Crystal record: Hf2Ga6C (Fm-3m)

This crystal was modelled from Ti2Ga6C (Fm-3m; itself made from Ti2Rh6B by substitution) by replacing Ti by Hf.

We optimised the atoms and lattice with plane-wave PBEsol, keeping the symmetry. For comparison we relaxed it with the machine-learned potential PET-OMat-S.

Computing times, on virtual CPUs of a shared Intel Xeon (Granite Rapids) server
Method | k-points | One run
PBEsol | 7×7×7 | 31 s on 1 CPU
r2SCAN+SOC | 7×7×7 | 5.3 min on 1 CPU
PET-OMat-S | n/a | under 1 s on 1 CPU
One run is the wall time to compute the 9-atom cell from scratch, at fixed geometry with those k-points, plus any analysis of its bands, orbitals and charges, which differs between methods.

A machine-learned potential finds that this structure, once disturbed, distorts and gains at least 313 meV per atom. The density of states is a broadened average over interpolated bands, and can be 20% or more from the value at the Fermi level itself. PBEsol: This metal's shear constants change too much with the k-mesh or smearing to give. The formation energy's elemental references include diamond-cubic C.

Cubic, Fm-3m (No. 225), with a = 8.301 Å
C 4b (0, 0, 1/2)
Hf 8c (1/4, 1/4, 1/4)
Ga 24e (0, 0, 0.241)

Property | PBEsol | PET-OMat-S
Formation energy (eV/atom) | 0.171 | 0.213
Volume per atom (Å³) | 15.89 | 16.56
Density of states at E_F (states/eV per atom) | 0.61 | n/a
Highest phonon at Γ (cm⁻¹) | 273 | 254

It has no band gap in PBEsol, and the states at the Fermi level are mainly Hf d and Ga p.

At 0 K, PBEsol finds it unstable, with imaginary vibration at the zone centre (down to 180i cm⁻¹). In PBEsol it is unstable against its elements.